Relaxed structures: Ta6CN5

In Ta6CN5, every Ta atom was replaced by V or Nb. Each began in the structure of Ta6CN5, and the atoms and the lattice relaxed within its symmetry.

Ta6CN5 (Amm2), relaxed in N12 (VASP):
{"group": "Amm2", "cell": {"a": 5.776, "b": 9.009, "c": 5.153}, "sites": [["C", "2b", 0.5, 0, 0.3935], ["N", "2a", 0, 0, 0.3916], ["N", "4d", 0, 0.1947, 0.8048], ["N", "4e", 0.5, 0.1965, 0.806], ["Ta", "2a", 0, 0, 0.9999], ["Ta", "2b", 0.5, 0, 0.9943], ["Ta", "8f", 0.2518, 0.1662, 0.4998]]}

Ta6CN5 (Amm2), relaxed in r2SCAN+SOC (our DFT code):
{"group": "Amm2", "cell": {"a": 5.819, "b": 9.09, "c": 5.201}, "sites": [["C", "2b", 0.5, 0, 0.3917], ["N", "2a", 0, 0, 0.3914], ["N", "4d", 0, 0.1946, 0.8051], ["N", "4e", 0.5, 0.1963, 0.8064], ["Ta", "2a", 0, 0, 0.9999], ["Ta", "2b", 0.5, 0, 0.9941], ["Ta", "8f", 0.2519, 0.1662, 0.5]]}

Ta6CN5 (Amm2), relaxed in HSE06 (our DFT code):
{"group": "Amm2", "cell": {"a": 5.81, "b": 9.062, "c": 5.187}, "sites": [["C", "2b", 0.5, 0, 0.3921], ["N", "2a", 0, 0, 0.392], ["N", "4d", 0, 0.1948, 0.8048], ["N", "4e", 0.5, 0.1966, 0.8059], ["Ta", "2a", 0, 0, 0.0001], ["Ta", "2b", 0.5, 0, 0.9942], ["Ta", "8f", 0.2518, 0.1664, 0.5]]}

Ta6CN5 (Amm2), relaxed in HSEsol (our DFT code):
{"group": "Amm2", "cell": {"a": 5.777, "b": 9.013, "c": 5.158}, "sites": [["C", "2b", 0.5, 0, 0.3925], ["N", "2a", 0, 0, 0.3926], ["N", "4d", 0, 0.1951, 0.8047], ["N", "4e", 0.5, 0.1968, 0.8056], ["Ta", "2a", 0, 0, 0.0002], ["Ta", "2b", 0.5, 0, 0.994], ["Ta", "8f", 0.2516, 0.1665, 0.5001]]}

V6CN5 (Amm2), relaxed in r2SCAN (our DFT code):
{"group": "Amm2", "cell": {"a": 5.358, "b": 8.519, "c": 4.876}, "sites": [["C", "2b", 0.5, 0, 0.3826], ["N", "2a", 0, 0, 0.3846], ["N", "4d", 0, 0.1903, 0.8099], ["N", "4e", 0.5, 0.1927, 0.809], ["V", "2a", 0, 0, 0.0014], ["V", "2b", 0.5, 0, 0.9913], ["V", "8f", 0.2512, 0.1669, 0.5006]]}

V6CN5 (Amm2), relaxed in PBEsol (our DFT code):
{"group": "Amm2", "cell": {"a": 5.326, "b": 8.469, "c": 4.848}, "sites": [["C", "2b", 0.5, 0, 0.3846], ["N", "2a", 0, 0, 0.3864], ["N", "4d", 0, 0.1911, 0.8091], ["N", "4e", 0.5, 0.1935, 0.8079], ["V", "2a", 0, 0, 0.0015], ["V", "2b", 0.5, 0, 0.9913], ["V", "8f", 0.2508, 0.1671, 0.5005]]}

V6CN5 (Amm2), relaxed in N12 (VASP):
{"group": "Amm2", "cell": {"a": 5.312, "b": 8.445, "c": 4.833}, "sites": [["C", "2b", 0.5, 0, 0.3843], ["N", "2a", 0, 0, 0.3855], ["N", "4d", 0, 0.1907, 0.8094], ["N", "4e", 0.5, 0.1932, 0.8084], ["V", "2a", 0, 0, 0.0014], ["V", "2b", 0.5, 0, 0.9914], ["V", "8f", 0.2509, 0.1669, 0.5005]]}

V6CN5 (Amm2), relaxed in r2SCAN+SOC (our DFT code):
{"group": "Amm2", "cell": {"a": 5.358, "b": 8.52, "c": 4.876}, "sites": [["C", "2b", 0.5, 0, 0.3826], ["N", "2a", 0, 0, 0.3846], ["N", "4d", 0, 0.1903, 0.8099], ["N", "4e", 0.5, 0.1927, 0.809], ["V", "2a", 0, 0, 0.0014], ["V", "2b", 0.5, 0, 0.9913], ["V", "8f", 0.2512, 0.1669, 0.5006]]}

V6CN5 (Amm2), relaxed in HSE06 (our DFT code):
{"group": "Amm2", "cell": {"a": 5.323, "b": 8.446, "c": 4.831}, "sites": [["C", "2b", 0.5, 0, 0.3823], ["N", "2a", 0, 0, 0.3847], ["N", "4d", 0, 0.19, 0.8101], ["N", "4e", 0.5, 0.1927, 0.809], ["V", "2a", 0, 0, 0.0016], ["V", "2b", 0.5, 0, 0.9913], ["V", "8f", 0.2514, 0.1669, 0.5005]]}

Nb6CN5 (Amm2), relaxed in PBEsol (our DFT code):
{"group": "Amm2", "cell": {"a": 5.789, "b": 9.069, "c": 5.191}, "sites": [["C", "2b", 0.5, 0, 0.3917], ["N", "2a", 0, 0, 0.3921], ["N", "4d", 0, 0.1944, 0.8052], ["N", "4e", 0.5, 0.1964, 0.8056], ["Nb", "2a", 0, 0, 0.0005], ["Nb", "2b", 0.5, 0, 0.9935], ["Nb", "8f", 0.2512, 0.1668, 0.5001]]}

Nb6CN5 (Amm2), relaxed in N12 (VASP):
{"group": "Amm2", "cell": {"a": 5.775, "b": 9.026, "c": 5.166}, "sites": [["C", "2b", 0.5, 0, 0.3919], ["N", "2a", 0, 0, 0.391], ["N", "4d", 0, 0.1938, 0.8055], ["N", "4e", 0.5, 0.196, 0.8061], ["Nb", "2a", 0, 0, 0.0005], ["Nb", "2b", 0.5, 0, 0.9937], ["Nb", "8f", 0.2515, 0.1666, 0.4999]]}

Nb6CN5 (Amm2), relaxed in r2SCAN+SOC (our DFT code):
{"group": "Amm2", "cell": {"a": 5.827, "b": 9.126, "c": 5.226}, "sites": [["C", "2b", 0.5, 0, 0.3901], ["N", "2a", 0, 0, 0.3907], ["N", "4d", 0, 0.1937, 0.8057], ["N", "4e", 0.5, 0.1958, 0.8065], ["Nb", "2a", 0, 0, 0.0005], ["Nb", "2b", 0.5, 0, 0.9937], ["Nb", "8f", 0.2516, 0.1666, 0.5001]]}

Nb6CN5 (Amm2), relaxed in HSE06 (our DFT code):
{"group": "Amm2", "cell": {"a": 5.797, "b": 9.064, "c": 5.191}, "sites": [["C", "2b", 0.5, 0, 0.3902], ["N", "2a", 0, 0, 0.3909], ["N", "4d", 0, 0.1938, 0.8057], ["N", "4e", 0.5, 0.1959, 0.8062], ["Nb", "2a", 0, 0, 0.0008], ["Nb", "2b", 0.5, 0, 0.9937], ["Nb", "8f", 0.2516, 0.1668, 0.5001]]}

Nb6CN5 (Amm2), relaxed in HSEsol (our DFT code):
{"group": "Amm2", "cell": {"a": 5.766, "b": 9.018, "c": 5.163}, "sites": [["C", "2b", 0.5, 0, 0.3907], ["N", "2a", 0, 0, 0.3917], ["N", "4d", 0, 0.1941, 0.8055], ["N", "4e", 0.5, 0.1962, 0.8058], ["Nb", "2a", 0, 0, 0.0008], ["Nb", "2b", 0.5, 0, 0.9936], ["Nb", "8f", 0.2514, 0.1669, 0.5001]]}

V6CN5 (Amm2), held on the lattice of Ta6CN5, relaxed in r2SCAN (our DFT code):
{"group": "Amm2", "cell": {"a": 5.822, "b": 9.093, "c": 5.204}, "sites": [["C", "2b", 0.5, 0, 0.3753], ["N", "2a", 0, 0, 0.3706], ["N", "4d", 0, 0.1834, 0.8144], ["N", "4e", 0.5, 0.1874, 0.8144], ["V", "2a", 0, 0, 0.9999], ["V", "2b", 0.5, 0, 0.9906], ["V", "8f", 0.2545, 0.1662, 0.5015]]}

V6CN5 (Amm2), held on the lattice of Ta6CN5, relaxed in PBEsol (our DFT code):
{"group": "Amm2", "cell": {"a": 5.794, "b": 9.054, "c": 5.18}, "sites": [["C", "2b", 0.5, 0, 0.3774], ["N", "2a", 0, 0, 0.3731], ["N", "4d", 0, 0.1847, 0.8133], ["N", "4e", 0.5, 0.1883, 0.8131], ["V", "2a", 0, 0, 0.0001], ["V", "2b", 0.5, 0, 0.9905], ["V", "8f", 0.2534, 0.1665, 0.5015]]}

V6CN5 (Amm2), held on the lattice of Ta6CN5, relaxed in N12 (VASP):
{"group": "Amm2", "cell": {"a": 5.775, "b": 9.009, "c": 5.153}, "sites": [["C", "2b", 0.5, 0, 0.3768], ["N", "2a", 0, 0, 0.3718], ["N", "4d", 0, 0.1837, 0.8141], ["N", "4e", 0.5, 0.1879, 0.8134], ["V", "2a", 0, 0, 0.0002], ["V", "2b", 0.5, 0, 0.9903], ["V", "8f", 0.2543, 0.1662, 0.5015]]}

V6CN5 (Amm2), held on the lattice of Ta6CN5, relaxed in r2SCAN+SOC (our DFT code):
{"group": "Amm2", "cell": {"a": 5.819, "b": 9.089, "c": 5.201}, "sites": [["C", "2b", 0.5, 0, 0.3753], ["N", "2a", 0, 0, 0.3707], ["N", "4d", 0, 0.1834, 0.8144], ["N", "4e", 0.5, 0.1875, 0.8144], ["V", "2a", 0, 0, 0.9999], ["V", "2b", 0.5, 0, 0.9906], ["V", "8f", 0.2545, 0.1662, 0.5015]]}

V6CN5 (Amm2), held on the lattice of Ta6CN5, relaxed in HSE06 (our DFT code):
{"group": "Amm2", "cell": {"a": 5.809, "b": 9.062, "c": 5.187}, "sites": [["C", "2b", 0.5, 0, 0.3739], ["N", "2a", 0, 0, 0.3685], ["N", "4d", 0, 0.1817, 0.8158], ["N", "4e", 0.5, 0.1867, 0.815], ["V", "2a", 0, 0, 0], ["V", "2b", 0.5, 0, 0.9903], ["V", "8f", 0.2566, 0.166, 0.5015]]}
